Relaxed structures: In2GaPAs2

In In2GaPAs2, every P atom was replaced by N or Sb. Each began in the structure of In2GaPAs2, and the atoms and the lattice relaxed within its symmetry.

In2GaPAs2 (P3m1), relaxed in PBE:
{"group": "P3m1", "cell": {"a": 4.216, "c": 20.735}, "sites": [["As", "1a", 0, 0, 0.9947], ["As", "1b", "1/3", "2/3", 0.1706], ["As", "1c", "2/3", "1/3", 0.3471], ["As", "1c", "2/3", "1/3", 0.8192], ["Ga", "1a", 0, 0, 0.3847], ["Ga", "1c", "2/3", "1/3", 0.6994], ["In", "1a", 0, 0, 0.8663], ["In", "1b", "1/3", "2/3", 0.0423], ["In", "1b", "1/3", "2/3", 0.5414], ["In", "1c", "2/3", "1/3", 0.2183], ["P", "1a", 0, 0, 0.4998], ["P", "1b", "1/3", "2/3", 0.6663]]}

In2GaNAs2 (P3m1), unstable to distortion according to a learned potential, relaxed in PBE:
{"group": "P3m1", "cell": {"a": 4.004, "c": 19.93}, "sites": [["As", "1a", 0, 0, 0.9874], ["As", "1b", "1/3", "2/3", 0.177], ["As", "1c", "2/3", "1/3", 0.3673], ["As", "1c", "2/3", "1/3", 0.7981], ["Ga", "1a", 0, 0, 0.4126], ["Ga", "1c", "2/3", "1/3", 0.6722], ["In", "1a", 0, 0, 0.8544], ["In", "1b", "1/3", "2/3", 0.045], ["In", "1b", "1/3", "2/3", 0.5406], ["In", "1c", "2/3", "1/3", 0.2355], ["N", "1a", 0, 0, 0.5102], ["N", "1b", "1/3", "2/3", 0.6495]]}

In2GaNAs2 (P3m1), unstable to distortion according to a learned potential, relaxed in r2SCAN:
{"group": "P3m1", "cell": {"a": 3.955, "c": 19.659}, "sites": [["As", "1a", 0, 0, 0.9871], ["As", "1b", "1/3", "2/3", 0.1769], ["As", "1c", "2/3", "1/3", 0.3675], ["As", "1c", "2/3", "1/3", 0.7977], ["Ga", "1a", 0, 0, 0.4126], ["Ga", "1c", "2/3", "1/3", 0.6728], ["In", "1a", 0, 0, 0.8542], ["In", "1b", "1/3", "2/3", 0.0449], ["In", "1b", "1/3", "2/3", 0.5405], ["In", "1c", "2/3", "1/3", 0.2353], ["N", "1a", 0, 0, 0.5107], ["N", "1b", "1/3", "2/3", 0.6499]]}

In2GaSbAs2 (P3m1), relaxed in PBE:
{"group": "P3m1", "cell": {"a": 4.382, "c": 21.518}, "sites": [["As", "1a", 0, 0, 0.9999], ["As", "1b", "1/3", "2/3", 0.1656], ["As", "1c", "2/3", "1/3", 0.3321], ["As", "1c", "2/3", "1/3", 0.8341], ["Ga", "1a", 0, 0, 0.3649], ["Ga", "1c", "2/3", "1/3", 0.7186], ["In", "1a", 0, 0, 0.8757], ["In", "1b", "1/3", "2/3", 0.0413], ["In", "1b", "1/3", "2/3", 0.5441], ["In", "1c", "2/3", "1/3", 0.207], ["Sb", "1a", 0, 0, 0.4902], ["Sb", "1b", "1/3", "2/3", 0.6765]]}
